Relaxed structures: NiAg6

In NiAg6, every Ni atom was replaced by Rh, Ir or Pt. Each began in the structure of NiAg6, and the atoms and the lattice relaxed within its symmetry.

NiAg6 (I4/mmm), relaxed in PBEsol:
{"group": "I4/mmm", "cell": {"a": 2.839, "c": 27.303}, "sites": [["Ag", "4e", 0, 0, 0.137], ["Ag", "4e", 0, 0, 0.2877], ["Ag", "4e", 0, 0, 0.4379], ["Ni", "2a", 0, 0, 0]]}

PtAg6 (I4/mmm), held on the lattice of NiAg6, relaxed in PBEsol:
{"group": "I4/mmm", "cell": {"a": 2.839, "c": 27.306}, "sites": [["Ag", "4e", 0, 0, 0.1416], ["Ag", "4e", 0, 0, 0.2862], ["Ag", "4e", 0, 0, 0.4301], ["Pt", "2a", 0, 0, 0]]}
